Computed properties of Cs4InNbBr12 (R-3m)

The starting structure is that of Cs2SnCl6 (Fm-3m), with Cl replaced by Br and Sn replaced by equal parts of In and Nb in one ordered arrangement.

PBE: plane-wave DFT (VASP), gave the structure
HSE06@PBE: hybrid DFT (GPAW), at the PBE geometry
PET-MAD-S 1.6: machine-learned potential, relaxed for itself

Computing times, on virtual CPUs of a shared server
Method | k-points | One run
PBE (VASP) | 3×3×3 | not given
HSE06@PBE (GPAW) | 2×2×2 | 8.2 min on 6 CPUs
PET-MAD-S 1.6 | n/a | under 1 s on 1 CPU
One run is the wall time to compute the 18-atom cell from scratch, at fixed geometry with those k-points, plus any analysis of its bands, orbitals and charges, which differs between methods.

The formation energy's elemental references include the Br2 molecule.

data_Cs4InNbBr12
_symmetry_space_group_name_H-M 'R-3m'
_symmetry_Int_Tables_number 166
_cell_length_a 7.997
_cell_length_b 7.997
_cell_length_c 39.263
_cell_angle_alpha 90
_cell_angle_beta 90
_cell_angle_gamma 120
loop_
_atom_site_label
_atom_site_fract_x
_atom_site_fract_y
_atom_site_fract_z
Br1 0.3201 0.16 0.0407
Br2 0.0328 0.5164 0.1293
Nb1 0 0 0.5
In1 0 0 0
Cs1 0 0 0.3647
Cs2 0 0 0.1129

Nb has 6 Br at 2.55 Å; In has 6 Br at 2.73 Å.

Property | Method and value
Band gap (eV) | PBE gives 0.58, HSE06@PBE gives 2.05
Formation energy (eV/atom) | PBE gives −1.429, PET-MAD-S 1.6 gives −1.670
Volume per atom (Å³) | PBE gives 40.27, PET-MAD-S 1.6 gives 35.88

In PBE the gap is direct; the valence edge is mainly Br p; the conduction edge is mainly Nb d.

At 0 K, PET-MAD-S 1.6 finds almost no stiffness against one strain.